Relaxed structures: NiPtAl2

In NiPtAl2, every Pt atom was replaced by Cu or Rh. Each began in the structure of NiPtAl2, and the atoms and the lattice relaxed within its symmetry.

NiPtAl2 (P4/mmm), relaxed in AM05 (VASP):
{"group": "P4/mmm", "cell": {"a": 4.051, "c": 3.196}, "sites": [["Al", "2e", 0, 0.5, 0.5], ["Ni", "1a", 0, 0, 0], ["Pt", "1c", 0.5, 0.5, 0]]}

NiPtAl2 (P4/mmm), relaxed in BEEF-vdW (VASP):
{"group": "P4/mmm", "cell": {"a": 4.115, "c": 3.223}, "sites": [["Al", "2e", 0, 0.5, 0.5], ["Ni", "1a", 0, 0, 0], ["Pt", "1c", 0.5, 0.5, 0]]}

NiCuAl2 (P4/mmm), relaxed in r2SCAN (our DFT code):
{"group": "P4/mmm", "cell": {"a": 4.097, "c": 2.923}, "sites": [["Al", "2e", 0, 0.5, 0.5], ["Cu", "1c", 0.5, 0.5, 0], ["Ni", "1a", 0, 0, 0]]}

NiCuAl2 (P4/mmm), relaxed in AM05 (VASP):
{"group": "P4/mmm", "cell": {"a": 4.121, "c": 2.884}, "sites": [["Al", "2e", 0, 0.5, 0.5], ["Cu", "1c", 0.5, 0.5, 0], ["Ni", "1a", 0, 0, 0]]}

NiCuAl2 (P4/mmm), relaxed in BEEF-vdW (VASP):
{"group": "P4/mmm", "cell": {"a": 4.159, "c": 2.949}, "sites": [["Al", "2e", 0, 0.5, 0.5], ["Cu", "1c", 0.5, 0.5, 0], ["Ni", "1a", 0, 0, 0]]}

NiCuAl2 (P4/mmm), relaxed in HSE06 (our DFT code):
{"group": "P4/mmm", "cell": {"a": 4.131, "c": 2.906}, "sites": [["Al", "2e", 0, 0.5, 0.5], ["Cu", "1c", 0.5, 0.5, 0], ["Ni", "1a", 0, 0, 0]]}

NiRhAl2 (P4/mmm), relaxed in r2SCAN (our DFT code):
{"group": "P4/mmm", "cell": {"a": 4.159, "c": 2.915}, "sites": [["Al", "2e", 0, 0.5, 0.5], ["Ni", "1a", 0, 0, 0], ["Rh", "1c", 0.5, 0.5, 0]]}

NiRhAl2 (P4/mmm), relaxed in AM05 (VASP):
{"group": "P4/mmm", "cell": {"a": 4.16, "c": 2.902}, "sites": [["Al", "2e", 0, 0.5, 0.5], ["Ni", "1a", 0, 0, 0], ["Rh", "1c", 0.5, 0.5, 0]]}

NiRhAl2 (P4/mmm), relaxed in BEEF-vdW (VASP):
{"group": "P4/mmm", "cell": {"a": 4.212, "c": 2.942}, "sites": [["Al", "2e", 0, 0.5, 0.5], ["Ni", "1a", 0, 0, 0], ["Rh", "1c", 0.5, 0.5, 0]]}

NiRhAl2 (P4/mmm), relaxed in HSE06 (our DFT code):
{"group": "P4/mmm", "cell": {"a": 4.176, "c": 2.88}, "sites": [["Al", "2e", 0, 0.5, 0.5], ["Ni", "1a", 0, 0, 0], ["Rh", "1c", 0.5, 0.5, 0]]}

NiCuAl2 (P4/mmm), held on the lattice of NiPtAl2, spin-polarized, relaxed in r2SCAN (our DFT code):
{"group": "P4/mmm", "cell": {"a": 4.057, "c": 3.207}, "sites": [["Al", "2e", 0, 0.5, 0.5], ["Cu", "1c", 0.5, 0.5, 0], ["Ni", "1a", 0, 0, 0]]}

NiCuAl2 (P4/mmm), held on the lattice of NiPtAl2, spin-polarized, relaxed in PBEsol (our DFT code):
{"group": "P4/mmm", "cell": {"a": 4.054, "c": 3.199}, "sites": [["Al", "2e", 0, 0.5, 0.5], ["Cu", "1c", 0.5, 0.5, 0], ["Ni", "1a", 0, 0, 0]]}

NiCuAl2 (P4/mmm), held on the lattice of NiPtAl2, spin-polarized, relaxed in AM05 (VASP):
{"group": "P4/mmm", "cell": {"a": 4.051, "c": 3.195}, "sites": [["Al", "2e", 0, 0.5, 0.5], ["Cu", "1c", 0.5, 0.5, 0], ["Ni", "1a", 0, 0, 0]]}

NiCuAl2 (P4/mmm), held on the lattice of NiPtAl2, spin-polarized, relaxed in BEEF-vdW (VASP):
{"group": "P4/mmm", "cell": {"a": 4.116, "c": 3.222}, "sites": [["Al", "2e", 0, 0.5, 0.5], ["Cu", "1c", 0.5, 0.5, 0], ["Ni", "1a", 0, 0, 0]]}
